Relaxed structures: TiNb2TaC4

Biaxial strain was applied to TiNb2TaC4 in the (100) plane. Positive strain is tensile. Indices refer to the conventional cell of the ordered crystal (P2/m). The atoms and the rest of the lattice relaxed, so that the only stress is the imposed one.

TiNb2TaC4 (P2/m), -1.2% biaxial strain in the (100) plane, relaxed in PBE (GPAW):
{"group": "P2/m", "cell": {"a": 5.386, "b": 3.105, "c": 5.473, "beta": 109.09}, "sites": [["C", "2m", 0.2465, 0, 0.7513], ["C", "2n", 0.2454, 0.5, 0.2463], ["Nb", "1e", 0.5, 0.5, 0], ["Nb", "1g", 0.5, 0, 0.5], ["Ta", "1f", 0, 0.5, 0.5], ["Ti", "1a", 0, 0, 0]]}

TiNb2TaC4 (P2/m), +1.2% biaxial strain in the (100) plane, relaxed in PBE (GPAW):
{"group": "P2/m", "cell": {"a": 5.409, "b": 3.181, "c": 5.516, "beta": 109.84}, "sites": [["C", "2m", 0.2494, 0, 0.7537], ["C", "2n", 0.2473, 0.5, 0.2456], ["Nb", "1f", 0, 0.5, 0.5], ["Nb", "1g", 0.5, 0, 0.5], ["Ta", "1e", 0.5, 0.5, 0], ["Ti", "1a", 0, 0, 0]]}

TiNb2TaC4 (P2/m), +2.4% biaxial strain in the (100) plane, relaxed in PBE (GPAW):
{"group": "P2/m", "cell": {"a": 5.38, "b": 3.218, "c": 5.582, "beta": 110.2}, "sites": [["C", "2m", 0.2497, 0, 0.7538], ["C", "2n", 0.2477, 0.5, 0.2457], ["Nb", "1f", 0, 0.5, 0.5], ["Nb", "1g", 0.5, 0, 0.5], ["Ta", "1e", 0.5, 0.5, 0], ["Ti", "1a", 0, 0, 0]]}

TiNb2TaC4 (P2/m), +2.4% biaxial strain in the (100) plane, other dimensions held, relaxed in PBE (GPAW):
{"group": "P2/m", "cell": {"a": 5.455, "b": 3.218, "c": 5.582, "beta": 109.9}, "sites": [["C", "2m", 0.25, 0, 0.7537], ["C", "2n", 0.2481, 0.5, 0.2461], ["Nb", "1f", 0, 0.5, 0.5], ["Nb", "1g", 0.5, 0, 0.5], ["Ta", "1e", 0.5, 0.5, 0], ["Ti", "1a", 0, 0, 0]]}
